Computed properties of TiFeCoCu (P4mm)

TiFeCoCu was derived from TiFeCoPt (P4mm; itself made from CoFe by substitution) by replacing Pt by Cu.

The geometry is from PBE (VASP, 500 eV cutoff) under symmetry constraints.

Computing times, on virtual CPUs of a shared server
Method | k-points | One run
PBE (VASP) | 13×13×7 | 2.9 min on 4 CPUs
r2SCAN (VASP) | 13×13×7 | 5.7 min on 12 CPUs
One run is the wall time to compute the 4-atom cell from scratch, at fixed geometry with those k-points, plus any analysis of its bands, orbitals and charges, which differs between methods.

The density of states is a broadened average over interpolated bands, and can be 20% or more from the value at the Fermi level itself. The Fermi velocity is from interpolated bands, which at times puts it 10 to 20% too low. Bulk TiFeCoCu was computed with parallel spins. At its relaxed geometry under PBE, the lower of two antiparallel starts ends within 15 meV per magnetic atom, so the true order is left open.

data_TiFeCoCu
_symmetry_space_group_name_H-M 'P4mm'
_symmetry_Int_Tables_number 99
_cell_length_a 3.073
_cell_length_b 3.073
_cell_length_c 5.333
_cell_angle_alpha 90
_cell_angle_beta 90
_cell_angle_gamma 90
loop_
_atom_site_label
_atom_site_fract_x
_atom_site_fract_y
_atom_site_fract_z
Ti1 0.5 0.5 0.2408
Fe1 0 0 0.9866
Co1 0.5 0.5 0.7585
Cu1 0 0 0.5141

Formation energy (eV/atom): PBE gives −0.065
Spin moment per atom (μB): PBE gives 0.68
Volume per atom (Å³): PBE gives 12.59
Density of states at E_F (states/eV per atom): PBE gives 0.74
Mean Fermi velocity (10⁵ m/s): PBE gives 2.1

It has no band gap in PBE, and the states at the Fermi level are mainly Co d and Fe d. The machine-learned potential SevenNet-0 has no result, as it relaxes the crystal to another structure. The force field EAM has no result, as it relaxes the parent to another structure.